Crystal record: RbTlSc2Te4 (P-6m2)

This crystal was modelled from RbKSc2S4 (P-6m2) by replacing K by Tl, then replacing S by Te.

The geometry is from HSE06 (VASP, 450 eV cutoff) under symmetry constraints. Values from r2SCAN (VASP) and the machine-learned potential SevenNet-0 follow a separate relaxation.

Computing times, on virtual CPUs of a shared Intel Xeon server
Method | k-points | One run
HSE06 (VASP) | 4×4×1 | not given
r2SCAN (VASP) | 7×7×2 | not given
rSCAN (GPAW) | 7×7×2 | 16 min on 2 CPUs
HSEsol (VASP) | 4×4×1 | not given
SevenNet-0 | n/a | under 1 s on 1 CPU
One run is the wall time to compute the 8-atom cell from scratch, at fixed geometry with those k-points, plus any analysis of its bands, orbitals and charges, which differs between methods. Semilocal runs correct the energies, forces and stresses of HSE06 (VASP) and HSEsol (VASP) for a coarse k-mesh, and a single run's time leaves them out.

Spin-orbit coupling is left out of the properties listed below, though the crystal holds Te and Tl. The HSE06 k-mesh is coarse, which can put its gap about 0.05 eV off.

The crystal is hexagonal (P-6m2). Its primitive cell in POSCAR format:
RbTlSc2Te4
1.0
4.2798 0 0
-2.1399 3.7064 0
0 0 16.6355
Te Tl Sc Rb
4 1 2 1
Direct
0 0 0.3536
0 0 0.6464
0.3333 0.6667 0.1588
0.3333 0.6667 0.8412
0.3333 0.6667 0.5
0.6667 0.3333 0.256
0.6667 0.3333 0.744
0 0 0

Rb has 6 Te at 3.62 Å; Sc has 6 Te at 2.95 to 2.96 Å; Tl has 6 Te at 3.47 Å.

Property | Method and value
Band gap (eV) | HSE06 gives 1.33, r2SCAN gives 0.95
Formation energy (eV/atom) | HSE06 gives −1.268, r2SCAN gives −1.286, SevenNet-0 gives −1.126
Volume per atom (Å³) | HSE06 gives 32.99, r2SCAN gives 33.13, SevenNet-0 gives 33.54
Bulk modulus (GPa) | HSE06 gives 33, r2SCAN gives 34, SevenNet-0 gives 27
Harmonic-mean electron mass (m_e) | r2SCAN gives 0.725
Harmonic-mean hole mass (m_e) | r2SCAN gives 0.45

In HSE06 the gap is indirect; the conduction edge is mainly Sc d. PBEsol in the program GPAW disagrees on the band gap, giving 0.42 eV. GAM in the program VASP disagrees on the formation energy, giving −0.748 eV/atom.

At 0 K, PBEsol in the program GPAW finds no imaginary vibration at the zone centre.